Relaxed structures: NbCoNiAl

The Co and Ni atoms of NbCoNiAl were arranged in different patterns on the sites that they share. All patterns used one cell of 16 atoms with 8 of these sites, and the atoms and the lattice relaxed.

NbCoNiAl (P42/mmc), spin-polarized, relaxed in PBEsol (VASP):
{"group": "P4_2/mmc", "cell": {"a": 4.189, "c": 5.869}, "sites": [["Al", "2d", 0, 0.5, 0.5], ["Co", "2f", 0.5, 0.5, 0.25], ["Nb", "2c", 0, 0.5, 0], ["Ni", "2e", 0, 0, 0.25]]}

NbCoNiAl (P42/mmc), spin-polarized, relaxed in r2SCAN (VASP) (doubtful):
{"group": "P4_2/mmc", "cell": {"a": 4.176, "c": 6.035}, "sites": [["Al", "2d", 0, 0.5, 0.5], ["Co", "2f", 0.5, 0.5, 0.25], ["Nb", "2c", 0, 0.5, 0], ["Ni", "2e", 0, 0, 0.25]]}

NbCoNiAl (P-43m), spin-polarized, relaxed in r2SCAN (VASP) (doubtful):
{"group": "P-43m", "cell": {"a": 5.951}, "sites": [["Al", "4e", 0.2506, 0.2506, 0.7494], ["Co", "1a", 0, 0, 0], ["Co", "3d", 0, 0, 0.5], ["Nb", "4e", 0.25, 0.25, 0.25], ["Ni", "1b", 0.5, 0.5, 0.5], ["Ni", "3c", 0, 0.5, 0.5]]}

NbCoNiAl (P4/nmm), spin-polarized, relaxed in PBEsol (VASP):
{"group": "P4/nmm", "origin": 2, "cell": {"a": 4.131, "c": 6.04}, "sites": [["Al", "2c", 0.25, 0.25, 0.7525], ["Co", "2b", 0.25, 0.75, 0.5], ["Nb", "2c", 0.25, 0.25, 0.2544], ["Ni", "2a", 0.25, 0.75, 0]]}

NbCoNiAl (P4/nmm), spin-polarized, relaxed in r2SCAN (VASP) (doubtful):
{"group": "P4/nmm", "origin": 2, "cell": {"a": 4.25, "c": 5.835}, "sites": [["Al", "2c", 0.25, 0.25, 0.7502], ["Co", "2b", 0.25, 0.75, 0.5], ["Nb", "2c", 0.25, 0.25, 0.2484], ["Ni", "2a", 0.25, 0.75, 0]]}
